TiSSe4O12 (P-1)

TiSSe4O12 was derived from TeSe2O6 (P21/c) by replacing 50% of the Te by Ti in an ordered pattern, then replacing Te by S.

Method
VASP relaxed the cell in r2SCAN, with PBE PAW potentials (O, S, Ti_sv, Se), a 520 eV cutoff, Gaussian smearing of 0.02 eV. That geometry also served for the hybrid HSE06 (VASP). A copy was also relaxed with PBEsol (VASP).

Computing times, on virtual CPUs of a shared Intel Xeon server
Method | k-points | One run
r2SCAN (VASP) | 5×3×3 | not given
r2SCAN (GPAW) | 5×3×3 | 10 min on 8 CPUs
PBEsol (VASP) | 5×3×3 | not given
LAK (VASP) | 5×3×3 | not given
HSE06 (VASP) | 3×2×2 | not given
sX-LDA (VASP) | 3×2×2 | not given
One run is the wall time to compute the 18-atom cell from scratch, at fixed geometry with those k-points, plus any analysis of its bands, orbitals and charges, which differs between methods.

A machine-learned potential finds that this structure, once disturbed, distorts and gains at least 122 meV per atom. The formation energy's elemental references include the S8 molecule.

Structure
Triclinic, P-1 (No. 2), with a = 4.756 Å, b = 6.576 Å, c = 8.340 Å, α = 90.7°, β = 92.8°, γ = 107.2°
O 2i (0.153, 0.247, 0.459), 2i (0.272, 0.236, 0.895), 2i (0.365, 0.662, 0.337), 2i (0.976, 0.219, 0.150), 2i (0.312, 0.952, 0.143), 2i (0.713, 0.390, 0.344)
Se 2i (0.837, 0.171, 0.341), 2i (0.354, 0.699, 0.135)
Ti 1h (1/2, 1/2, 1/2)
S 1a (0, 0, 0)

Properties
Property | Method and value
Band gap (eV) | r2SCAN gives 1.90, HSE06 gives 2.79, PBEsol gives 1.62
Formation energy (eV/atom) | r2SCAN gives −1.067, PBEsol gives −1.088
Volume per atom (Å³) | r2SCAN gives 13.82, PBEsol gives 13.72
Harmonic-mean electron mass (m_e) | PBEsol gives 0.992
Harmonic-mean hole mass (m_e) | r2SCAN gives 1.25, PBEsol gives 1.17

In r2SCAN the gap is direct; the valence edge is mainly O p; the conduction edge is mainly Ti d.

Stability
At 0 K, the machine-learned potential MACE-MPA-0 finds it unstable, with imaginary vibration at the zone centre (down to 376i cm⁻¹).